Relaxed structures: BaSr2Zn

Films of BaSr2Zn with (110) faces were cut to different thicknesses. Each has the bulk's composition, and bare surfaces. The in-plane lattice was held at the bulk's, and all atoms relaxed.

The (110) surface of BaSr2Zn (P4mm), 5.7 Å film, relaxed in r2SCAN:
8
Lattice="10.549 0 0 0 5.799 0 0 0 15.8384" pbc="T T F"
Sr 7.116 0 6.44
Ba 10.498 2.9 6.361
Sr 3.942 2.9 6.491
Zn 1.988 0 6.855
Zn 1.988 2.9 8.984
Sr 3.942 0 9.347
Sr 7.116 2.9 9.399
Ba 10.498 0 9.477

The (110) surface of BaSr2Zn (P4mm), 5.7 Å film, relaxed in PBEsol:
8
Lattice="10.2502 0 0 0 5.6764 0 0 0 15.8384" pbc="T T F"
Ba 10.173 2.838 6.373
Sr 6.943 0 6.472
Sr 3.857 2.838 6.495
Zn 1.906 0 6.906
Zn 1.906 2.838 8.932
Sr 3.857 0 9.343
Sr 6.943 2.838 9.366
Ba 10.173 0 9.466

The (110) surface of BaSr2Zn (P4mm), 8.5 Å film, relaxed in r2SCAN:
12
Lattice="10.549 0 0 0 5.799 0 0 0 18.6768" pbc="T T F"
Sr 7.061 0 6.349
Ba 0.032 2.9 6.366
Sr 3.885 2.9 6.614
Zn 2.052 0 6.682
Sr 3.862 0 9.338
Ba 10.516 0 9.338
Zn 1.923 2.9 9.338
Sr 7.178 2.9 9.338
Zn 2.052 0 11.995
Sr 3.885 2.9 12.063
Sr 7.061 0 12.328
Ba 0.032 2.9 12.311

The (110) surface of BaSr2Zn (P4mm), 8.5 Å film, relaxed in PBEsol:
12
Lattice="10.2502 0 0 0 5.6764 0 0 0 18.6768" pbc="T T F"
Sr 6.899 0 6.415
Ba 0.011 2.838 6.442
Sr 3.796 2.838 6.639
Zn 1.959 0 6.741
Sr 3.785 0 9.338
Ba 10.167 0 9.338
Zn 1.877 2.838 9.338
Sr 6.977 2.838 9.338
Zn 1.959 0 11.936
Sr 3.796 2.838 12.038
Ba 0.011 2.838 12.235
Sr 6.899 0 12.262

The (110) surface of BaSr2Zn (P4mm), 11.4 Å film, relaxed in r2SCAN:
16
Lattice="10.549 0 0 0 5.799 0 0 0 21.5151" pbc="T T F"
Ba 0.035 2.9 6.322
Sr 7.054 0 6.361
Sr 3.883 2.9 6.534
Zn 2.065 0 6.666
Zn 1.996 2.9 9.169
Ba 0.025 0 9.327
Sr 7.118 2.9 9.3
Sr 3.817 0 9.379
Sr 3.817 2.9 12.136
Sr 7.118 0 12.215
Ba 0.025 2.9 12.188
Zn 1.996 0 12.346
Zn 2.065 2.9 14.849
Sr 3.883 0 14.981
Ba 0.035 0 15.193
Sr 7.054 2.9 15.154

The (110) surface of BaSr2Zn (P4mm), 11.4 Å film, relaxed in PBEsol:
16
Lattice="10.2502 0 0 0 5.6764 0 0 0 21.5151" pbc="T T F"
Sr 6.896 0 6.449
Ba 0.005 2.838 6.408
Sr 3.798 2.838 6.577
Zn 1.969 0 6.757
Zn 1.926 2.838 9.179
Sr 6.932 2.838 9.32
Sr 3.744 0 9.397
Ba 10.236 0 9.375
Sr 3.744 2.838 12.118
Ba 10.236 2.838 12.14
Sr 6.932 0 12.195
Zn 1.926 0 12.336
Zn 1.969 2.838 14.758
Sr 3.798 0 14.938
Ba 0.005 0 15.107
Sr 6.896 2.838 15.066
